Relaxed structures: Ti6MoAl5

In Ti6MoAl5, every Mo atom was replaced by Nb or Ta. Each began in the structure of Ti6MoAl5, and the atoms and the lattice relaxed within its symmetry.

Ti6MoAl5 (Cmmm), unstable to distortion according to a learned potential, relaxed in PBEsol (our DFT code):
{"group": "Cmmm", "cell": {"a": 4.489, "b": 13.428, "c": 6.234}, "sites": [["Al", "2c", 0, 0.5, 0.5], ["Al", "4i", 0, 0.1588, 0], ["Al", "4j", 0, 0.1694, 0.5], ["Mo", "2b", 0, 0.5, 0], ["Ti", "4k", 0, 0, 0.2545], ["Ti", "8n", 0, 0.3338, 0.2419]]}

Ti6MoAl5 (Cmmm), unstable to distortion according to a learned potential, relaxed in optPBE-vdW (VASP):
{"group": "Cmmm", "cell": {"a": 4.563, "b": 13.652, "c": 6.236}, "sites": [["Al", "2c", 0, 0.5, 0.5], ["Al", "4i", 0, 0.1589, 0], ["Al", "4j", 0, 0.1691, 0.5], ["Mo", "2b", 0, 0.5, 0], ["Ti", "4k", 0, 0, 0.2549], ["Ti", "8n", 0, 0.3334, 0.2426]]}

Ti6MoAl5 (Cmmm), unstable to distortion according to a learned potential, relaxed in r2SCAN+rVV10+SOC (our DFT code):
{"group": "Cmmm", "cell": {"a": 4.502, "b": 13.508, "c": 6.253}, "sites": [["Al", "2c", 0, 0.5, 0.5], ["Al", "4i", 0, 0.1587, 0], ["Al", "4j", 0, 0.1688, 0.5], ["Mo", "2b", 0, 0.5, 0], ["Ti", "4k", 0, 0, 0.254], ["Ti", "8n", 0, 0.333, 0.2432]]}

Ti6MoAl5 (Cmmm), unstable to distortion according to a learned potential, relaxed in HSE06 (our DFT code):
{"group": "Cmmm", "cell": {"a": 4.51, "b": 13.558, "c": 6.198}, "sites": [["Al", "2c", 0, 0.5, 0.5], ["Al", "4i", 0, 0.1583, 0], ["Al", "4j", 0, 0.1682, 0.5], ["Mo", "2b", 0, 0.5, 0], ["Ti", "4k", 0, 0, 0.2534], ["Ti", "8n", 0, 0.3323, 0.2435]]}

Ti6MoAl5 (Cmmm), unstable to distortion according to a learned potential, relaxed in WC (SIESTA):
{"group": "Cmmm", "cell": {"a": 4.523, "b": 13.524, "c": 6.228}, "sites": [["Al", "2c", 0, 0.5, 0.5], ["Al", "4i", 0, 0.1598, 0], ["Al", "4j", 0, 0.1694, 0.5], ["Mo", "2b", 0, 0.5, 0], ["Ti", "4k", 0, 0, 0.2534], ["Ti", "8n", 0, 0.3343, 0.2423]]}

Ti6NbAl5 (Cmmm), unstable to distortion according to a learned potential, relaxed in PBEsol (our DFT code):
{"group": "Cmmm", "cell": {"a": 4.502, "b": 13.549, "c": 6.291}, "sites": [["Al", "2c", 0, 0.5, 0.5], ["Al", "4i", 0, 0.1549, 0], ["Al", "4j", 0, 0.1709, 0.5], ["Nb", "2b", 0, 0.5, 0], ["Ti", "4k", 0, 0, 0.2624], ["Ti", "8n", 0, 0.3322, 0.2415]]}

Ti6NbAl5 (Cmmm), unstable to distortion according to a learned potential, relaxed in optPBE-vdW (VASP):
{"group": "Cmmm", "cell": {"a": 4.551, "b": 13.711, "c": 6.359}, "sites": [["Al", "2c", 0, 0.5, 0.5], ["Al", "4i", 0, 0.154, 0], ["Al", "4j", 0, 0.171, 0.5], ["Nb", "2b", 0, 0.5, 0], ["Ti", "4k", 0, 0, 0.2637], ["Ti", "8n", 0, 0.3318, 0.2411]]}

Ti6NbAl5 (Cmmm), unstable to distortion according to a learned potential, relaxed in r2SCAN+rVV10+SOC (our DFT code):
{"group": "Cmmm", "cell": {"a": 4.513, "b": 13.603, "c": 6.331}, "sites": [["Al", "2c", 0, 0.5, 0.5], ["Al", "4i", 0, 0.1546, 0], ["Al", "4j", 0, 0.1706, 0.5], ["Nb", "2b", 0, 0.5, 0], ["Ti", "4k", 0, 0, 0.2623], ["Ti", "8n", 0, 0.3318, 0.2421]]}

Ti6NbAl5 (Cmmm), unstable to distortion according to a learned potential, relaxed in HSE06 (our DFT code):
{"group": "Cmmm", "cell": {"a": 4.491, "b": 13.564, "c": 6.369}, "sites": [["Al", "2c", 0, 0.5, 0.5], ["Al", "4i", 0, 0.1521, 0], ["Al", "4j", 0, 0.1714, 0.5], ["Nb", "2b", 0, 0.5, 0], ["Ti", "4k", 0, 0, 0.2645], ["Ti", "8n", 0, 0.3314, 0.2394]]}

Ti6NbAl5 (Cmmm), unstable to distortion according to a learned potential, relaxed in WC (SIESTA):
{"group": "Cmmm", "cell": {"a": 4.548, "b": 13.659, "c": 6.265}, "sites": [["Al", "2c", 0, 0.5, 0.5], ["Al", "4i", 0, 0.1562, 0], ["Al", "4j", 0, 0.1702, 0.5], ["Nb", "2b", 0, 0.5, 0], ["Ti", "4k", 0, 0, 0.2608], ["Ti", "8n", 0, 0.3326, 0.2423]]}

Ti6TaAl5 (Cmmm), unstable to distortion according to a learned potential, relaxed in PBEsol (our DFT code):
{"group": "Cmmm", "cell": {"a": 4.492, "b": 13.536, "c": 6.308}, "sites": [["Al", "2c", 0, 0.5, 0.5], ["Al", "4i", 0, 0.1535, 0], ["Al", "4j", 0, 0.171, 0.5], ["Ta", "2b", 0, 0.5, 0], ["Ti", "4k", 0, 0, 0.2638], ["Ti", "8n", 0, 0.3316, 0.2413]]}

Ti6TaAl5 (Cmmm), unstable to distortion according to a learned potential, relaxed in optPBE-vdW (VASP):
{"group": "Cmmm", "cell": {"a": 4.537, "b": 13.686, "c": 6.388}, "sites": [["Al", "2c", 0, 0.5, 0.5], ["Al", "4i", 0, 0.1527, 0], ["Al", "4j", 0, 0.1711, 0.5], ["Ta", "2b", 0, 0.5, 0], ["Ti", "4k", 0, 0, 0.265], ["Ti", "8n", 0, 0.3312, 0.241]]}

Ti6TaAl5 (Cmmm), unstable to distortion according to a learned potential, relaxed in r2SCAN+rVV10+SOC (our DFT code):
{"group": "Cmmm", "cell": {"a": 4.501, "b": 13.577, "c": 6.347}, "sites": [["Al", "2c", 0, 0.5, 0.5], ["Al", "4i", 0, 0.1531, 0], ["Al", "4j", 0, 0.1708, 0.5], ["Ta", "2b", 0, 0.5, 0], ["Ti", "4k", 0, 0, 0.2638], ["Ti", "8n", 0, 0.3313, 0.2417]]}

Ti6TaAl5 (Cmmm), unstable to distortion according to a learned potential, relaxed in HSE06 (our DFT code):
{"group": "Cmmm", "cell": {"a": 4.482, "b": 13.549, "c": 6.388}, "sites": [["Al", "2c", 0, 0.5, 0.5], ["Al", "4i", 0, 0.1506, 0], ["Al", "4j", 0, 0.1716, 0.5], ["Ta", "2b", 0, 0.5, 0], ["Ti", "4k", 0, 0, 0.2664], ["Ti", "8n", 0, 0.3308, 0.2389]]}

Ti6TaAl5 (Cmmm), unstable to distortion according to a learned potential, relaxed in WC (SIESTA):
{"group": "Cmmm", "cell": {"a": 4.536, "b": 13.639, "c": 6.285}, "sites": [["Al", "2c", 0, 0.5, 0.5], ["Al", "4i", 0, 0.1548, 0], ["Al", "4j", 0, 0.1703, 0.5], ["Ta", "2b", 0, 0.5, 0], ["Ti", "4k", 0, 0, 0.2625], ["Ti", "8n", 0, 0.332, 0.242]]}
